Crystal record: MgIrPtZn (F-43m)

The starting structure is a calculated one from the Alexandria database (agm001300025).

Structure relaxed by r2SCAN in our DFT code. Relaxed separately: PBEsol (our DFT code).

Computing times, on virtual CPUs of a shared AMD EPYC server
Method | k-points | One run
r2SCAN (our DFT code) | 10×10×10 | 34 s on 1 CPU
PBEsol (our DFT code) | 10×10×10 | 18 s on 1 CPU
rMS-RPBEl (VASP) | 10×10×10 | not given
SCAN (VASP) | 10×10×10 | not given
HSE06 (our DFT code) | 8×8×8 | 66 s on 2 CPUs
N12-SX (VASP) | 8×8×8 | not given
One run is the wall time to compute the 4-atom cell from scratch, at fixed geometry with those k-points, plus any analysis of its bands, orbitals and charges, which differs between methods. N12-SX (VASP) takes its exact exchange from every second k-point along each axis.

The plasma energy is the unscreened one, from the bands' slopes on the Fermi surface, which was sampled on a fine grid of its own, and not on the k-mesh. It is not the plasmon's energy, which is shifted by transitions between bands. Among metals that have been measured, Drude fits to optical data mostly come within 10% of such values for simple and noble metals. They are up to about 40% lower for transition metals and their compounds, and lower still for strongly correlated ones. Spin-orbit coupling can matter with Ir and Pt: in tests on metals with 5d elements, it lowered the plasma energy by 5% typically and 17% at most. The resistivity is only the part that phonons cause in a perfect, ordered crystal, by the Boltzmann equation with harmonic phonons and no thermal expansion. In tests, half of 74 compounds measured 1.1 to 2 times r2SCAN's value, or 1.2 to 2.1 times PBEsol's, in part from their defects. A quarter measured more, carbides often several times as much, and a few about a third less than was computed. Spin-orbit coupling is left out, and can matter with Ir or Pt: in tests with Ta, W, Re, Ir and Pt, leaving it out put the resistivity 4 to 36% low.

The crystal is cubic, F-43m (No. 216), with a = 6.112 Å. Its sites are Mg 4a (0, 0, 0); Zn 4b (0, 0, 1/2); Ir 4c (1/4, 1/4, 1/4); Pt 4d (1/4, 1/4, 3/4).

At 0 K, r2SCAN finds no imaginary vibration in a supercell of 256 atoms.

Formation energy (eV/atom): r2SCAN gives −0.512, PBEsol gives −0.425
Volume per atom (Å³): r2SCAN gives 14.27, PBEsol gives 14.14
Resistivity from phonons at 300 K (mean over directions), in μΩ cm: r2SCAN gives 3.39, PBEsol gives 3.50
Drude plasma energy (mean over directions), in eV: r2SCAN gives 6.67, PBEsol gives 6.48

It has no band gap in r2SCAN. It has none in HSE06 or N12-SX either.